Relaxed structures: TaMn

Films of TaMn with (100) faces were cut to different thicknesses. Each has the bulk's composition, and bare surfaces. The in-plane lattice was held at the bulk's, and all atoms relaxed.

The (100) surface of TaMn (Cmmm), 6.4 Å film, spin-polarized, relaxed in PBE:
8
Lattice="4.0352 0 0 0 4.5861 0 0 0 17.7776" pbc="T T F"
Mn 0 2.293 6.397
Ta 2.018 0 6.556
Mn 0 0 7.993
Ta 2.018 2.293 8.11
Ta 2.018 0 9.667
Mn 0 2.293 9.784
Ta 2.018 2.293 11.222
Mn 0 0 11.381

The (100) surface of TaMn (Cmmm), 8.0 Å film, spin-polarized, relaxed in PBE:
10
Lattice="4.0352 0 0 0 4.5861 0 0 0 19.3702" pbc="T T F"
Mn 0 2.293 6.474
Ta 2.018 0 6.586
Mn 0 0 8.029
Ta 2.018 2.293 8.1
Ta 2.018 0 9.685
Mn 0 2.293 9.685
Mn 0 0 11.341
Ta 2.018 2.293 11.271
Ta 2.018 0 12.785
Mn 0 2.293 12.896

The (100) surface of TaMn (Cmmm), 9.6 Å film, spin-polarized, relaxed in PBE:
12
Lattice="4.0352 0 0 0 4.5861 0 0 0 20.9627" pbc="T T F"
Mn 0 2.293 6.433
Ta 2.018 0 6.569
Mn 0 0 8.018
Ta 2.018 2.293 8.109
Ta 2.018 0 9.666
Mn 0 2.293 9.68
Mn 0 0 11.283
Ta 2.018 2.293 11.296
Ta 2.018 0 12.854
Mn 0 2.293 12.944
Ta 2.018 2.293 14.394
Mn 0 0 14.53

The (100) surface of TaMn (Cmmm), 11.1 Å film, spin-polarized, relaxed in PBE:
14
Lattice="4.0352 0 0 0 4.5861 0 0 0 22.5552" pbc="T T F"
Mn 0 2.293 6.455
Ta 2.018 0 6.572
Mn 0 0 8.01
Ta 2.018 2.293 8.11
Ta 2.018 0 9.686
Mn 0 2.293 9.701
Mn 0 0 11.278
Ta 2.018 2.293 11.278
Ta 2.018 0 12.869
Mn 0 2.293 12.855
Ta 2.018 2.293 14.445
Mn 0 0 14.545
Ta 2.018 0 15.983
Mn 0 2.293 16.1
